Relaxed structures from a DFT study of interstitial As in Si2CN4 (Aea2)

They can include metastable forms and reference structures, such as a clean host or a free molecule. Learned potentials proposed many of the starting structures, and made any amorphous part.

A periodic cell (1 As, 12 C, 48 N and 24 Si atoms, charge -3), relaxed in DD-RSH-CAM:
85
Lattice="10.9346 0 0 5.4673 -6.963 -7.2743 5.4673 6.963 -7.2743" pbc="T T T"
C 11.179 -0.035 -14.366
C 16.436 -0.055 -14.321
C 13.595 -0.061 -12.46
N 13.919 -1.16 -11.852
C 19.135 -0.01 -11.884
N 13.489 1.108 -11.942
N 19.276 -1.194 -11.846
N 18.965 1.171 -11.848
Si 13.15 -4.147 -9.69
Si 10.413 -2.819 -9.671
Si 15.877 -2.797 -9.68
Si 11.472 2.822 -9.695
Si 16.943 2.861 -9.661
Si 14.196 4.126 -9.71
Si 8.74 4.293 -9.666
Si 7.689 -4.202 -9.625
N 10.823 -1.186 -9.46
N 16.185 -1.137 -9.451
C 10.977 -0.004 -9.484
C 16.385 0.037 -9.48
N 16.599 1.211 -9.453
N 11.117 1.178 -9.447
N 11.642 -3.782 -8.914
N 17.106 -3.707 -8.928
N 14.37 -3.206 -8.917
N 8.908 -3.142 -8.925
N 7.518 3.247 -8.931
N 12.975 3.196 -8.916
N 10.25 3.758 -8.92
N 15.697 3.799 -8.925
Si 5.976 -4.209 -7.277
Si 8.728 -2.815 -7.254
Si 13.169 2.804 -7.251
Si 7.654 2.859 -7.264
Si 11.48 -4.186 -7.249
Si 14.215 -2.849 -7.243
Si 10.42 4.076 -7.245
Si 15.852 4.293 -7.244
N 5.417 -5.743 -7.094
C 8.178 0.01 -7.079
C 13.657 -0.031 -7.076
N 13.505 1.15 -7.086
N 7.865 1.159 -7.115
N 15.797 5.938 -7.071
As 7.575 6.292 -7.106
N 11.177 -5.842 -7.042
N 13.799 -1.213 -7.027
N 8.491 -1.143 -7.009
N 10.773 5.732 -7.01
N 12.979 -3.79 -6.482
N 7.486 -3.724 -6.518
N 10.246 -3.239 -6.504
N 15.722 -3.161 -6.501
N 11.668 3.16 -6.485
N 6.159 3.265 -6.501
N 8.981 3.588 -6.454
N 14.379 3.719 -6.471
Si 7.685 -4.263 -4.882
Si 13.173 -4.141 -4.801
Si 10.397 -2.856 -4.834
Si 4.964 -2.814 -4.836
Si 6.005 2.847 -4.847
Si 11.479 2.804 -4.803
Si 14.191 4.126 -4.815
Si 8.739 4.196 -4.837
N 5.364 -1.17 -4.651
C 5.492 0.014 -4.657
N 10.725 -1.201 -4.638
C 10.932 -0.026 -4.636
N 5.647 1.199 -4.646
N 11.122 1.151 -4.612
N 6.19 -3.77 -4.082
N 11.652 -3.756 -4.067
N 8.905 -3.259 -4.089
N 3.46 -3.183 -4.062
N 7.506 3.204 -4.072
N 4.775 3.77 -4.063
N 10.247 3.751 -4.062
N 12.976 3.182 -4.048
N 3.056 -1.034 -2.361
N 8.308 -1.195 -2.322
C 8.177 -0.013 -2.267
N 8.016 1.169 -2.21
N 2.591 1.215 -2.05
C 2.688 0.003 -1.669

A periodic cell (12 C, 48 N and 24 Si atoms), relaxed in DD-RSH-CAM:
84
Lattice="10.9346 0 0 5.4673 -6.963 -7.2743 5.4673 6.963 -7.2743" pbc="T T T"
C 10.929 0.005 -14.337
C 16.401 0.002 -14.336
N 13.857 -1.177 -11.89
N 19.318 -1.174 -11.878
C 13.665 -0.001 -11.913
C 19.133 0.003 -11.91
N 13.473 1.175 -11.896
N 18.946 1.18 -11.902
Si 7.665 -4.145 -9.682
Si 13.135 -4.142 -9.681
Si 10.4 -2.817 -9.682
Si 15.867 -2.814 -9.684
Si 11.463 2.818 -9.681
Si 16.929 2.819 -9.68
Si 8.728 4.146 -9.68
Si 14.196 4.149 -9.683
N 10.726 -1.174 -9.462
N 16.2 -1.171 -9.485
C 10.932 0 -9.483
C 16.398 0.004 -9.488
N 11.138 1.174 -9.463
N 16.595 1.179 -9.45
N 11.632 -3.758 -8.923
N 17.098 -3.753 -8.923
N 8.897 -3.206 -8.924
N 14.365 -3.199 -8.923
N 7.497 3.206 -8.923
N 12.965 3.209 -8.924
N 10.23 3.757 -8.923
N 15.7 3.766 -8.925
Si 5.992 -4.141 -7.256
Si 11.465 -4.143 -7.257
Si 8.727 -2.819 -7.258
Si 14.196 -2.809 -7.257
Si 7.666 2.816 -7.257
Si 13.136 2.825 -7.258
Si 10.397 4.148 -7.257
Si 15.869 4.151 -7.257
C 8.197 -0.001 -7.062
C 13.667 0.009 -7.062
N 5.647 -5.781 -7.043
N 11.148 -5.788 -7.036
N 8.388 -1.178 -7.041
N 13.857 -1.167 -7.046
N 8.004 1.175 -7.043
N 13.477 1.186 -7.036
N 10.718 5.793 -7.048
N 16.211 5.791 -7.041
N 7.496 -3.759 -6.499
N 12.965 -3.749 -6.497
N 10.229 -3.207 -6.499
N 15.699 -3.195 -6.498
N 6.164 3.207 -6.499
N 11.633 3.211 -6.499
N 8.897 3.756 -6.498
N 14.365 3.769 -6.497
Si 7.667 -4.146 -4.833
Si 13.136 -4.141 -4.832
Si 4.935 -2.815 -4.83
Si 10.401 -2.818 -4.833
Si 5.993 2.819 -4.832
Si 11.46 2.818 -4.834
Si 8.727 4.145 -4.833
Si 14.194 4.15 -4.83
N 5.275 -1.175 -4.608
N 10.74 -1.177 -4.621
C 5.463 0.002 -4.634
C 10.932 -0.001 -4.642
N 5.651 1.179 -4.618
N 11.124 1.176 -4.624
N 6.165 -3.76 -4.073
N 11.632 -3.759 -4.073
N 3.432 -3.2 -4.072
N 8.898 -3.203 -4.075
N 7.496 3.204 -4.074
N 12.963 3.204 -4.075
N 4.763 3.763 -4.075
N 10.229 3.757 -4.073
N 2.924 -1.175 -2.19
N 8.389 -1.173 -2.194
C 2.727 0.001 -2.211
C 8.2 0.004 -2.215
N 2.528 1.176 -2.192
N 8.01 1.18 -2.195

A periodic cell (1 As, 12 C, 48 N and 24 Si atoms, net moment 1 μB), relaxed in HSE06:
85
Lattice="10.9346 0 0 5.4673 -6.963 -7.2743 5.4673 6.963 -7.2743" pbc="T T T"
C 10.915 0.04 -14.341
C 16.379 -0.178 -14.091
As 16.229 0.442 -12.298
C 13.449 -0.034 -11.873
C 19.256 0.057 -11.861
N 13.231 1.141 -11.936
N 13.681 -1.209 -11.761
N 19.373 -1.135 -11.832
N 19.133 1.255 -11.84
Si 13.14 -4.179 -9.683
Si 7.655 -4.121 -9.692
Si 10.413 -2.847 -9.669
Si 15.841 -2.779 -9.681
Si 11.448 2.783 -9.705
Si 16.932 2.85 -9.655
Si 14.174 4.124 -9.701
Si 8.73 4.169 -9.697
C 10.996 -0.057 -9.456
N 11.165 1.126 -9.508
N 10.842 -1.244 -9.357
N 16.177 -1.137 -9.407
C 16.393 0.042 -9.351
N 16.601 1.223 -9.286
N 10.186 3.652 -8.955
N 11.604 -3.872 -8.934
N 17.078 -3.73 -8.947
N 8.884 -3.17 -8.935
N 14.329 -3.162 -8.938
N 7.499 3.238 -8.929
N 12.956 3.173 -8.937
N 15.69 3.804 -8.936
N 10.866 5.831 -7.625
Si 5.976 -4.104 -7.278
Si 8.732 -2.788 -7.263
Si 14.176 -2.786 -7.264
Si 7.694 2.874 -7.259
Si 13.124 2.855 -7.252
Si 10.419 4.21 -7.341
Si 15.869 4.179 -7.264
Si 11.466 -4.183 -7.248
N 5.596 -5.734 -7.052
N 13.803 -1.155 -7.018
N 8.4 -1.143 -7.019
C 8.242 0.049 -7.037
C 13.636 0.033 -7.02
N 8.087 1.239 -7.007
N 13.466 1.22 -6.972
N 5.299 5.813 -7.033
N 11.158 -5.825 -6.8
N 12.969 -3.761 -6.505
N 7.491 -3.741 -6.523
N 10.24 -3.2 -6.511
N 15.695 -3.143 -6.521
N 6.169 3.226 -6.511
N 11.618 3.261 -6.509
N 14.358 3.817 -6.507
N 8.902 3.875 -6.518
Si 7.62 -4.143 -4.858
Si 13.165 -4.105 -4.831
Si 4.932 -2.775 -4.846
Si 10.4 -2.817 -4.837
Si 5.994 2.833 -4.844
Si 11.445 2.86 -4.848
Si 8.702 4.163 -4.832
Si 14.207 4.177 -4.828
N 5.347 -1.162 -4.616
N 10.725 -1.167 -4.599
C 5.464 0.028 -4.634
C 10.9 0.024 -4.629
N 5.582 1.219 -4.609
N 11.07 1.214 -4.617
N 11.638 -3.768 -4.067
N 6.134 -3.748 -4.089
N 8.895 -3.26 -4.092
N 3.41 -3.097 -4.106
N 7.517 3.142 -4.09
N 12.962 3.228 -4.09
N 4.782 3.796 -4.078
N 10.231 3.841 -4.088
N 8.336 -1.204 -2.258
N 2.928 -1.157 -2.164
C 2.734 0.024 -2.189
C 8.204 -0.017 -2.212
N 2.526 1.208 -2.169
N 8.093 1.176 -2.127

A periodic cell (1 As, 12 C, 48 N and 24 Si atoms, net moment 1 μB), relaxed in DD-RSH-CAM:
85
Lattice="10.9346 0 0 5.4673 -6.963 -7.2743 5.4673 6.963 -7.2743" pbc="T T T"
C 10.917 0.033 -14.356
C 16.371 -0.162 -14.098
As 16.22 0.511 -12.341
N 19.387 -1.131 -11.861
C 13.468 -0.024 -11.888
C 19.244 0.052 -11.885
N 13.231 1.141 -11.932
N 19.091 1.238 -11.869
N 13.728 -1.188 -11.805
Si 13.138 -4.17 -9.674
Si 7.656 -4.126 -9.679
Si 10.408 -2.837 -9.662
Si 15.849 -2.784 -9.67
Si 11.45 2.794 -9.689
Si 14.177 4.13 -9.687
Si 8.732 4.167 -9.681
Si 16.934 2.85 -9.647
C 10.976 -0.037 -9.478
N 11.173 1.135 -9.517
N 10.79 -1.214 -9.4
N 16.165 -1.131 -9.439
C 16.398 0.037 -9.387
N 16.625 1.208 -9.333
N 11.619 -3.823 -8.916
N 17.09 -3.716 -8.926
N 8.894 -3.195 -8.915
N 14.347 -3.189 -8.92
N 12.951 3.197 -8.919
N 7.491 3.251 -8.91
N 10.186 3.655 -8.932
N 15.684 3.78 -8.917
N 10.843 5.822 -7.585
Si 5.981 -4.113 -7.263
Si 8.73 -2.793 -7.251
Si 14.185 -2.79 -7.254
Si 10.42 4.198 -7.318
Si 15.867 4.174 -7.253
Si 11.47 -4.164 -7.241
Si 13.126 2.848 -7.243
Si 7.687 2.864 -7.248
N 5.629 -5.753 -7.071
C 8.228 0.039 -7.053
N 16.203 5.817 -7.052
N 8.41 -1.142 -7.039
N 13.842 -1.148 -7.042
C 13.648 0.028 -7.044
N 8.046 1.218 -7.028
N 13.453 1.204 -7.006
N 11.173 -5.817 -6.835
N 7.487 -3.731 -6.501
N 12.964 -3.736 -6.487
N 10.231 -3.21 -6.492
N 15.691 -3.172 -6.499
N 6.174 3.24 -6.491
N 11.628 3.259 -6.491
N 8.91 3.834 -6.499
N 14.366 3.79 -6.488
Si 7.625 -4.141 -4.84
Si 13.165 -4.104 -4.821
Si 4.933 -2.781 -4.832
Si 10.399 -2.814 -4.824
Si 5.992 2.832 -4.831
Si 11.447 2.853 -4.835
Si 8.706 4.16 -4.824
Si 14.203 4.172 -4.819
N 5.306 -1.153 -4.637
N 10.707 -1.159 -4.613
C 5.464 0.025 -4.649
C 10.904 0.021 -4.638
N 5.622 1.205 -4.627
N 11.096 1.2 -4.627
N 6.148 -3.728 -4.068
N 11.647 -3.746 -4.052
N 8.901 -3.261 -4.072
N 3.425 -3.131 -4.081
N 7.503 3.176 -4.07
N 12.954 3.241 -4.071
N 4.767 3.772 -4.061
N 10.223 3.813 -4.069
N 8.37 -1.19 -2.257
N 2.939 -1.151 -2.191
C 2.73 0.02 -2.21
C 8.198 -0.014 -2.221
N 2.508 1.194 -2.193
N 8.044 1.168 -2.154

A periodic cell (1 As, 12 C, 48 N and 24 Si atoms, charge +2, atomic moments summing to 0.6 μB), relaxed in r2SCAN:
85
Lattice="10.9346 0 0 5.4673 -6.963 -7.2743 5.4673 6.963 -7.2743" pbc="T T T"
C 16.443 -0.063 -14.311
C 10.907 0.03 -14.277
N 13.807 -1.181 -11.899
C 13.697 0.019 -11.9
N 13.584 1.219 -11.851
N 19.275 -1.171 -11.795
C 19.095 0.023 -11.824
N 18.911 1.215 -11.79
Si 7.642 -4.084 -9.721
Si 13.175 -4.124 -9.712
Si 10.437 -2.861 -9.702
Si 15.843 -2.678 -9.711
Si 11.484 2.761 -9.696
Si 16.905 2.943 -9.689
Si 8.774 4.119 -9.698
Si 14.159 4.174 -9.686
N 16.201 -1.06 -9.459
C 16.337 0.14 -9.468
N 10.731 -1.242 -9.353
C 10.93 -0.053 -9.425
N 11.123 1.137 -9.432
N 16.462 1.337 -9.42
N 11.651 -3.843 -8.966
N 8.936 -3.329 -8.951
N 10.264 3.748 -8.952
N 17.102 -3.626 -8.935
N 14.364 -3.13 -8.944
N 13.004 3.131 -8.946
N 7.493 3.277 -8.937
N 15.712 3.962 -8.936
N 5.559 -5.75 -7.344
Si 11.488 -4.205 -7.29
Si 5.991 -4.056 -7.258
Si 8.736 -2.865 -7.298
Si 14.181 -2.803 -7.258
Si 7.659 2.805 -7.28
Si 13.16 2.801 -7.262
Si 10.406 4.1 -7.274
Si 15.86 4.174 -7.231
N 8.35 -1.232 -7.134
C 8.178 -0.036 -7.139
N 8.006 1.159 -7.098
N 11.156 -5.835 -7.039
N 13.803 -1.19 -6.964
C 13.696 0.009 -6.985
N 10.797 5.709 -6.985
N 13.586 1.209 -6.922
N 5.307 5.82 -6.82
N 10.232 -3.269 -6.552
N 7.507 -3.804 -6.517
N 12.983 -3.801 -6.521
N 15.699 -3.165 -6.498
N 11.614 3.107 -6.534
N 6.144 3.182 -6.53
N 8.893 3.747 -6.527
N 14.332 3.841 -6.522
Si 10.384 -2.842 -4.91
N 10.748 -1.147 -4.949
Si 11.459 2.87 -4.859
Si 8.724 4.162 -4.868
Si 7.686 -4.138 -4.833
Si 13.13 -4.121 -4.836
Si 4.955 -2.808 -4.823
C 10.912 0.018 -4.8
Si 6.005 2.816 -4.849
Si 14.206 4.187 -4.84
N 5.362 -1.199 -4.558
C 5.503 -0.002 -4.592
N 5.646 1.195 -4.55
N 11.049 1.203 -4.436
N 6.158 -3.816 -4.096
N 11.629 -3.67 -4.087
N 3.424 -3.151 -4.095
N 8.889 -3.117 -4.098
N 7.524 3.186 -4.108
N 12.984 3.178 -4.115
N 4.788 3.796 -4.109
N 10.251 3.827 -4.098
As 10.902 0.87 -2.31
N 8.137 -1.194 -2.173
N 3.019 -1.112 -2.179
C 2.573 -0.018 -2.229
C 8.125 0.007 -2.21
N 1.986 1.101 -2.233
N 8.229 1.223 -2.192

A periodic cell (1 As, 12 C, 48 N and 24 Si atoms, atomic moments summing to 0.5 μB), relaxed in r2SCAN:
85
Lattice="10.9346 0 0 5.4673 -6.963 -7.2743 5.4673 6.963 -7.2743" pbc="T T T"
C 16.476 -0.064 -14.301
C 10.922 0.046 -14.186
N 19.252 -1.162 -11.856
N 13.875 -1.145 -11.858
C 19.09 0.033 -11.862
C 13.722 0.054 -11.881
N 18.925 1.227 -11.807
N 13.575 1.253 -11.846
Si 7.698 -4.104 -9.684
Si 13.084 -4.144 -9.715
Si 10.396 -2.774 -9.699
Si 15.864 -2.821 -9.691
Si 11.464 2.835 -9.697
Si 16.912 2.862 -9.701
Si 8.741 4.177 -9.682
Si 14.171 4.165 -9.686
N 10.823 -1.168 -9.457
C 10.931 0.029 -9.478
C 16.359 0.024 -9.478
N 16.523 1.222 -9.463
N 16.188 -1.173 -9.442
N 11.039 1.228 -9.448
N 8.871 -3.088 -8.963
N 11.596 -3.752 -8.946
N 17.103 -3.772 -8.921
N 14.359 -3.262 -8.947
N 12.992 3.133 -8.948
N 7.497 3.224 -8.945
N 10.253 3.801 -8.933
N 15.703 3.852 -8.942
Si 11.45 -4.183 -7.287
Si 8.733 -2.794 -7.278
Si 14.175 -2.842 -7.282
Si 7.65 2.844 -7.27
Si 13.139 2.78 -7.265
Si 15.837 4.188 -7.258
Si 5.998 -4.11 -7.233
Si 10.415 4.112 -7.247
N 11.172 -5.837 -7.08
N 13.796 -1.213 -7.105
C 13.675 -0.018 -7.059
N 8.396 -1.163 -7.005
C 8.202 0.025 -7.034
N 7.995 1.215 -7.007
N 13.579 1.182 -6.965
N 5.242 5.824 -6.969
N 10.864 5.704 -6.916
N 5.658 -5.728 -6.835
N 12.96 -3.795 -6.518
N 7.502 -3.726 -6.511
N 10.187 -3.317 -6.537
N 15.694 -3.15 -6.517
N 11.6 3.074 -6.516
N 6.136 3.231 -6.529
N 8.881 3.799 -6.518
N 14.321 3.805 -6.52
N 10.881 -1.135 -5.226
Si 10.42 -2.751 -4.928
Si 5.975 2.863 -4.857
Si 7.694 -4.084 -4.839
Si 13.119 -4.106 -4.83
Si 4.933 -2.782 -4.842
Si 11.47 2.776 -4.827
Si 8.735 4.176 -4.843
Si 14.175 4.178 -4.845
N 5.303 -1.154 -4.598
C 5.445 0.044 -4.636
N 5.585 1.24 -4.617
C 10.922 -0.185 -4.401
N 11.161 1.137 -4.371
N 6.166 -3.741 -4.092
N 11.612 -3.7 -4.089
N 3.419 -3.143 -4.088
N 8.9 -3.074 -4.101
N 7.494 3.222 -4.106
N 12.974 3.195 -4.086
N 4.763 3.831 -4.103
N 10.244 3.76 -4.092
As 10.764 0.414 -2.595
C 7.976 -0.036 -2.171
C 2.855 0.059 -2.155
N 7.753 1.144 -2.236
N 2.967 -1.141 -2.12
N 2.743 1.264 -2.129
N 8.197 -1.219 -2.043

A periodic cell (1 As, 12 C, 48 N and 24 Si atoms, charge -2, atomic moments summing to 0.6 μB), relaxed in r2SCAN:
85
Lattice="10.9346 0 0 5.4673 -6.963 -7.2743 5.4673 6.963 -7.2743" pbc="T T T"
C 16.451 -0.005 -14.319
C 11.196 -0.001 -14.24
As 13.163 -0.27 -14.129
C 13.518 -0.045 -12.194
C 19.111 -0.02 -11.899
N 18.894 1.163 -11.859
N 19.29 -1.208 -11.845
N 13.903 -1.158 -11.607
N 13.447 1.137 -11.638
Si 8.736 4.159 -9.753
Si 7.679 -4.113 -9.716
Si 13.143 -4.139 -9.71
Si 10.406 -2.787 -9.699
Si 15.892 -2.815 -9.694
Si 11.458 2.849 -9.713
Si 16.925 2.845 -9.688
Si 14.191 4.136 -9.731
C 10.899 0.044 -9.467
N 10.777 -1.156 -9.445
N 16.312 -1.194 -9.392
C 16.439 0.005 -9.447
N 10.985 1.247 -9.41
N 16.599 1.203 -9.425
N 11.628 -3.755 -8.953
N 17.108 -3.804 -8.953
N 14.374 -3.195 -8.95
N 10.243 3.847 -8.96
N 15.702 3.814 -8.958
N 8.89 -3.145 -8.945
N 7.515 3.24 -8.95
N 12.968 3.194 -8.946
Si 5.968 -4.217 -7.261
Si 11.472 -4.137 -7.285
Si 8.708 -2.824 -7.255
Si 14.22 -2.834 -7.28
Si 13.142 2.811 -7.283
Si 7.672 2.876 -7.267
Si 10.414 4.148 -7.269
Si 15.854 4.287 -7.278
C 13.63 -0.025 -7.073
N 7.98 1.211 -7.053
N 13.471 1.168 -7.057
N 15.883 5.92 -7.072
N 11.097 -5.768 -7.035
N 5.321 -5.721 -7.015
N 8.375 -1.173 -6.993
N 13.772 -1.221 -7.02
C 8.179 0.02 -7.05
N 10.886 5.756 -7
N 15.752 -3.095 -6.553
N 7.513 -3.814 -6.525
N 12.989 -3.799 -6.533
N 10.251 -3.175 -6.535
N 11.621 3.156 -6.534
N 6.165 3.273 -6.534
N 14.367 3.733 -6.522
N 8.925 3.773 -6.495
Si 13.138 -4.166 -4.862
Si 4.958 -2.809 -4.874
Si 10.389 -2.837 -4.851
Si 11.461 2.824 -4.852
Si 6.01 2.86 -4.875
Si 14.208 4.14 -4.871
Si 7.672 -4.265 -4.838
Si 8.729 4.239 -4.806
C 5.435 0.028 -4.653
N 5.602 1.222 -4.679
N 5.255 -1.162 -4.571
N 10.749 -1.199 -4.597
C 10.937 -0.009 -4.623
N 11.126 1.182 -4.596
N 11.634 -3.771 -4.099
N 6.168 -3.742 -4.098
N 3.457 -3.25 -4.128
N 8.888 -3.216 -4.12
N 7.524 3.166 -4.11
N 12.973 3.207 -4.115
N 4.783 3.798 -4.095
N 10.258 3.778 -4.089
N 2.865 -1.164 -2.524
C 2.778 0.035 -2.446
N 8.281 -1.2 -2.297
N 2.699 1.233 -2.345
C 8.153 -0.005 -2.235
N 7.985 1.188 -2.151
